Computed properties of Ru2Ni3Al2Si3 (Amm2)

Ru2Ni3Al2Si3 was derived from Ru2Ni3Al5 (Cmmm; itself made from NiAl by substitution) by replacing 60% of the Al by Si in an ordered pattern.

How was it computed?
Our DFT code relaxed the cell in r2SCAN, with our DFT code's soft PAW datasets, plane waves to 500 eV, Gaussian smearing of 0.1 eV. A copy was also relaxed with the hybrid HSE06 (our DFT code) and PBEsol (our DFT code).

Computing times, on virtual CPUs of a shared AMD EPYC server
Method | k-points | One run
r2SCAN (our DFT code) | 10×7×7 | 1.8 min on 1 CPU
PBEsol (our DFT code) | 10×7×7 | 82 s on 1 CPU
revTPSS (VASP) | 10×7×7 | not given
HSE06 (our DFT code) | 10×7×7 | 73 s on 8 CPUs
One run is the wall time to compute the 10-atom cell from scratch, at fixed geometry with those k-points, plus any analysis of its bands, orbitals and charges, which differs between methods.

The properties listed below are for a state with no moment on Ni. HSE06 tends to make a metal's bands too wide and its moments too large, so a GGA is often nearer to measurement. The density of states is a broadened average over interpolated bands, and can be 20% or more from the value at the Fermi level itself.

Where are the atoms?
data_Ru2Ni3Al2Si3
_symmetry_space_group_name_H-M 'Amm2'
_symmetry_Int_Tables_number 38
_cell_length_a 2.92
_cell_length_b 4.017
_cell_length_c 20.084
_cell_angle_alpha 90
_cell_angle_beta 90
_cell_angle_gamma 90
loop_
_atom_site_label
_atom_site_fract_x
_atom_site_fract_y
_atom_site_fract_z
Si1 0.5 0 0.0967
Al1 0.5 0 0.4988
Si2 0.5 0 0.9063
Si3 0.5 0 0.2991
Al2 0.5 0 0.6973
Ni1 0 0 0.5974
Ni2 0 0 0.002
Ni3 0 0 0.3978
Ru1 0 0 0.8073
Ru2 0 0 0.1972

What does the calculation predict?
Property | Method and value
Formation energy (eV/atom) | r2SCAN gives −0.584, HSE06 gives −0.688, PBEsol gives −0.626
Volume per atom (Å³) | r2SCAN gives 11.78, HSE06 gives 11.71, PBEsol gives 11.77
Bulk modulus (GPa) | r2SCAN gives 223, PBEsol gives 216
Density of states within 0.4 eV of E_F (states/eV per atom) | r2SCAN gives 0.28, HSE06 gives 0.20, PBEsol gives 0.31

It has no band gap in r2SCAN, and the states at the Fermi level are mainly Ni d and Ru d. It has none in HSE06 either.

What is known of its stability?
At 0 K, PBEsol finds no imaginary vibration at the zone centre, though the machine-learned potential MACE-MPA-0 finds it unstable against strain.